Relaxed structures: GaAl5

One point defect at a time was put into GaAl5: Ga-on-Al antisite (site 1 of 3); Ga vacancy; Al-on-Ga antisite. The perfect cell has 24 atoms. Its lattice was held, and the atoms relaxed.

GaAl5 (P-3m1), relaxed in r2SCAN (VASP):
{"group": "P-3m1", "cell": {"a": 2.831, "c": 13.867}, "sites": [["Al", "1b", 0, 0, 0.5], ["Al", "2d", "1/3", "2/3", 0.1686], ["Al", "2d", "1/3", "2/3", 0.6659], ["Ga", "1a", 0, 0, 0]]}

GaAl5 (P-3m1), relaxed in PBEsol (GPAW):
{"group": "P-3m1", "cell": {"a": 2.853, "c": 13.99}, "sites": [["Al", "1b", 0, 0, 0.5], ["Al", "2d", "1/3", "2/3", 0.1693], ["Al", "2d", "1/3", "2/3", 0.6651], ["Ga", "1a", 0, 0, 0]]}

A neutral Ga-on-Al antisite (site 1 of 3) in GaAl5 (P-3m1), 24-atom cell, relaxed in r2SCAN (VASP):
{"group": "P-3m1", "cell": {"a": 5.662, "c": 13.867}, "sites": [["Al", "2d", "1/3", "2/3", 0.3344], ["Al", "2d", "1/3", "2/3", 0.8318], ["Al", "3f", 0, 0.5, 0.5], ["Al", "6i", 0.1668, 0.3336, 0.1685], ["Al", "6i", 0.167, 0.334, 0.6667], ["Ga", "1a", 0, 0, 0], ["Ga", "1b", 0, 0, 0.5], ["Ga", "3e", 0, 0.5, 0]]}

A neutral Ga-on-Al antisite (site 1 of 3) in GaAl5 (P-3m1), 24-atom cell, relaxed in PBEsol (GPAW):
{"group": "P-3m1", "cell": {"a": 5.707, "c": 13.99}, "sites": [["Al", "2d", "1/3", "2/3", 0.3352], ["Al", "2d", "1/3", "2/3", 0.8312], ["Al", "3f", 0, 0.5, 0.5], ["Al", "6i", 0.1668, 0.3336, 0.169], ["Al", "6i", 0.167, 0.334, 0.6661], ["Ga", "1a", 0, 0, 0], ["Ga", "1b", 0, 0, 0.5], ["Ga", "3e", 0, 0.5, 0]]}

A neutral Ga vacancy in GaAl5 (P-3m1), 24-atom cell, relaxed in r2SCAN (VASP):
{"group": "P-3m1", "cell": {"a": 5.662, "c": 13.867}, "sites": [["Al", "1b", 0, 0, 0.5], ["Al", "2d", "1/3", "2/3", 0.33], ["Al", "2d", "1/3", "2/3", 0.8333], ["Al", "3f", 0, 0.5, 0.5], ["Al", "6i", 0.164, 0.3281, 0.1635], ["Al", "6i", 0.1667, 0.3334, 0.6668], ["Ga", "3e", 0, 0.5, 0]]}

A neutral Ga vacancy in GaAl5 (P-3m1), 24-atom cell, relaxed in PBEsol (GPAW):
{"group": "P-3m1", "cell": {"a": 5.707, "c": 13.99}, "sites": [["Al", "1b", 0, 0, 0.5], ["Al", "2d", "1/3", "2/3", 0.3299], ["Al", "2d", "1/3", "2/3", 0.8323], ["Al", "3f", 0, 0.5, 0.5], ["Al", "6i", 0.1637, 0.3275, 0.1632], ["Al", "6i", 0.1666, 0.3331, 0.6664], ["Ga", "3e", 0, 0.5, 0]]}

A neutral Al-on-Ga antisite in GaAl5 (P-3m1), 24-atom cell, relaxed in r2SCAN (VASP):
{"group": "P-3m1", "cell": {"a": 5.662, "c": 13.867}, "sites": [["Al", "1a", 0, 0, 0], ["Al", "1b", 0, 0, 0.5], ["Al", "2d", "1/3", "2/3", 0.3338], ["Al", "2d", "1/3", "2/3", 0.8309], ["Al", "3f", 0, 0.5, 0.5], ["Al", "6i", 0.1663, 0.3326, 0.168], ["Al", "6i", 0.1665, 0.3331, 0.666], ["Ga", "3e", 0, 0.5, 0]]}

A neutral Al-on-Ga antisite in GaAl5 (P-3m1), 24-atom cell, relaxed in PBEsol (GPAW):
{"group": "P-3m1", "cell": {"a": 5.707, "c": 13.99}, "sites": [["Al", "1a", 0, 0, 0], ["Al", "1b", 0, 0, 0.5], ["Al", "2d", "1/3", "2/3", 0.3344], ["Al", "2d", "1/3", "2/3", 0.8304], ["Al", "3f", 0, 0.5, 0.5], ["Al", "6i", 0.1664, 0.3327, 0.1684], ["Al", "6i", 0.1665, 0.333, 0.6655], ["Ga", "3e", 0, 0.5, 0]]}
